Relaxed structures: SiO2

One point defect at a time was put into SiO2: O vacancy (site 2 of 2); Si vacancy; H interstitial. The perfect cell has 36 atoms. Its lattice was held, and the atoms relaxed.

SiO2 (Fddd), relaxed in r2SCAN (VASP):
{"group": "Fddd", "origin": 2, "cell": {"a": 4.719, "b": 9.432, "c": 14.743}, "sites": [["O", "16d", 0, 0, 0.5], ["O", "16f", 0.125, 0.3114, 0.125], ["Si", "16g", 0.125, 0.125, 0.4382]]}

A neutral O vacancy (site 2 of 2) in SiO2 (Fddd), 36-atom cell, relaxed in r2SCAN (VASP):
{"group": "C2", "cell": {"a": 14.156, "b": 9.432, "c": 10.219, "beta": 133.84}, "sites": [["O", "2a", 0, 0.145, 0], ["O", "2b", 0, 0.4133, 0.5], ["O", "2b", 0, 0.7642, 0.5], ["O", "4c", 0.0021, 0.4518, 0.2334], ["O", "4c", 0.0905, 0.6989, 0.2411], ["O", "4c", 0.0914, 0.2192, 0.7475], ["O", "4c", 0.1604, 0.9623, 0.7344], ["O", "4c", 0.1612, 0.8875, 0.4862], ["O", "4c", 0.1616, 0.6401, 0.0132], ["O", "4c", 0.1618, 0.273, 0.5005], ["O", "4c", 0.1683, 0.9547, 0.2422], ["O", "4c", 0.1688, 0.0298, 0.9938], ["O", "4c", 0.2476, 0.2117, 0.2482], ["Si", "4c", 0.0148, 0.5755, 0.8943], ["Si", "4c", 0.0168, 0.3426, 0.3699], ["Si", "4c", 0.1445, 0.8316, 0.6191], ["Si", "4c", 0.1473, 0.0844, 0.1221], ["Si", "4c", 0.1883, 0.8284, 0.3655], ["Si", "4c", 0.1888, 0.0879, 0.8647]]}

A neutral Si vacancy in SiO2 (Fddd), 36-atom cell, spin-polarized, relaxed in r2SCAN (VASP):
{"group": "C2", "cell": {"a": 9.432, "b": 14.743, "c": 8.505, "beta": 123.67}, "sites": [["O", "4c", 0.0118, 0.7872, 0.2252], ["O", "4c", 0.0163, 0.1708, 0.6355], ["O", "4c", 0.0188, 0.4172, 0.1634], ["O", "4c", 0.0679, 0.0533, 0.8977], ["O", "4c", 0.0958, 0.5409, 0.4313], ["O", "4c", 0.1344, 0.6668, 0.6769], ["O", "4c", 0.1443, 0.3024, 0.6572], ["O", "4c", 0.1496, 0.9277, 0.1597], ["O", "4c", 0.1713, 0.2913, 0.081], ["O", "4c", 0.1907, 0.6667, 0.0213], ["O", "4c", 0.2092, 0.8992, 0.4972], ["O", "4c", 0.2311, 0.0317, 0.7265], ["Si", "2a", 0, 0.3515, 0], ["Si", "2a", 0, 0.9919, 0], ["Si", "2b", 0, 0.6035, 0.5], ["Si", "4c", 0.161, 0.7298, 0.8478], ["Si", "4c", 0.1623, 0.1038, 0.811], ["Si", "4c", 0.1674, 0.473, 0.3429], ["Si", "4c", 0.1808, 0.8498, 0.3112]]}

A neutral H interstitial in SiO2 (Fddd), 36-atom cell, relaxed in r2SCAN (VASP) (doubtful: the cells may differ in a second way, such as a distortion that only some of them made, so their differences needn't come from the stated change):
37
Lattice="7.0779 -4.7159 0 7.0779 4.7159 0 0 -4.7159 7.3714" pbc="T T T"
O 4.689 1.72 0.014
O 7.061 -2.993 0.087
O 9.428 1.694 0.06
Si 5.86 -2.282 0.938
Si 10.651 -2.324 0.948
Si 8.232 2.408 0.905
O 1.746 -1.011 1.651
O 6.458 -1 1.701
O 11.17 -0.991 1.659
O 9.953 -3.359 1.935
O 5.266 -3.351 1.982
O 7.637 1.364 1.976
Si 9.401 -4.671 2.715
Si 4.686 -4.646 2.733
Si 7.049 0.079 2.743
O 5.869 -5.371 3.565
O 3.526 -0.619 3.57
O 8.217 -0.61 3.634
O 3.514 -4.18 3.745
O 8.229 -4.191 3.722
O 5.87 0.575 3.74
Si 7.037 -4.879 4.572
Si 9.421 -0.164 4.617
Si 4.694 -0.145 4.591
O 7.615 -6.194 5.328
O 5.286 -1.447 5.335
O 10.002 -1.465 5.36
O 6.442 -3.819 5.623
O 1.81 -3.808 5.718
O 11.18 -3.821 5.67
Si 8.16 -7.268 6.376
Si 5.884 -2.514 6.379
Si 10.6 -2.518 6.419
O 4.704 -6.528 7.277
O 9.404 -6.411 7.262
H 9.244 -5.388 7.323
O 7.065 -1.833 7.253

A neutral H interstitial in SiO2 (Fddd), 36-atom cell, relaxed in PBEsol (VASP) (doubtful: the cells may differ in a second way, such as a distortion that only some of them made, so their differences needn't come from the stated change):
37
Lattice="7.1074 -4.7417 0 7.1074 4.7417 0 0 -4.7417 7.4011" pbc="T T T"
O 9.447 1.641 0.045
O 4.705 1.732 -0.001
O 7.079 -3.012 0.086
Si 10.696 -2.332 0.947
Si 8.268 2.402 0.903
Si 5.877 -2.302 0.953
O 1.786 -1.042 1.64
O 6.488 -1.01 1.708
O 11.217 -0.993 1.667
O 9.99 -3.385 1.925
O 5.298 -3.375 2.013
O 7.674 1.358 1.983
Si 9.444 -4.708 2.71
Si 4.703 -4.678 2.758
Si 7.074 0.074 2.761
O 5.884 -5.421 3.595
O 3.539 -0.629 3.583
O 8.255 -4.216 3.707
O 8.241 -0.618 3.667
O 5.887 0.597 3.747
O 3.522 -4.203 3.769
Si 7.067 -4.899 4.583
Si 4.713 -0.139 4.603
Si 9.453 -0.16 4.651
O 5.32 -1.443 5.348
O 7.656 -6.207 5.356
O 10.027 -1.47 5.405
O 6.482 -3.825 5.639
O 11.225 -3.841 5.692
O 1.826 -3.812 5.754
Si 8.191 -7.292 6.41
Si 5.912 -2.517 6.4
Si 10.632 -2.542 6.454
O 4.698 -6.57 7.334
O 9.437 -6.412 7.301
H 9.35 -5.378 7.3
O 7.096 -1.836 7.288
